Tetragonal W5MoNi2 from first principles

W5MoNi2 was modelled from W5MoAl2 (P-4m2) by replacing Al by Ni.

The geometry is from r2SCAN (our DFT code, 500 eV cutoff) under symmetry constraints. Values from the hybrid HSE06 (our DFT code), PBEsol (our DFT code) and the machine-learned potential PET-OMat-S follow a separate relaxation.

Computing times, on virtual CPUs of a shared AMD EPYC server
Method | k-points | One run
r2SCAN (our DFT code) | 8×8×8 | 1.7 min on 1 CPU
PBEsol (our DFT code) | 8×8×8 | 62 s on 1 CPU
revTPSS (VASP) | 8×8×8 | not given
HSE06 (our DFT code) | 7×7×7 | 59 s on 6 CPUs
PET-OMat-S | n/a | under 1 s on 1 CPU
One run is the wall time to compute the 8-atom cell from scratch, at fixed geometry with those k-points, plus any analysis of its bands, orbitals and charges, which differs between methods.

The properties listed below are for a state with no moment on Ni. HSE06 tends to make a metal's bands too wide and its moments too large, so a GGA is often nearer to measurement. The density of states is a broadened average over interpolated bands, and can be 20% or more from the value at the Fermi level itself.

The crystal is tetragonal (P-4m2). Its primitive cell in extended XYZ format, in Å:
8
Lattice="4.8954 0 0 0 4.8954 0 0 0 4.8565" pbc="T T T"
Ni 2.448 0 3.644
Ni 0 2.448 1.212
Mo 0 0 2.428
W 0 0 0
W 2.448 1.225 1.213
W 1.225 2.448 3.643
W 2.448 3.67 1.213
W 3.67 2.448 3.643

At 0 K, PBEsol finds no imaginary vibration at the zone centre. In r2SCAN it is unstable against its elements.

Property | r2SCAN | HSE06 | PBEsol | PET-OMat-S
Formation energy (eV/atom) | 0.153 | 0.250 | 0.102 | 0.119
Volume per atom (Å³) | 14.55 | 14.44 | 14.37 | 14.87
Bulk modulus (GPa) | 291 | 298 | 294 | 268
Density of states within 0.4 eV of E_F (states/eV per atom) | 1.01 | 0.79 | 1.03 | n/a
Shear modulus (GPa) | 133 | 135 | 132 | 107
Debye temperature from elasticity (K) | 391 | 393 | 389 | 354

It has no band gap in r2SCAN, and the states at the Fermi level are mainly W d and Ni d. It has none in HSE06 either.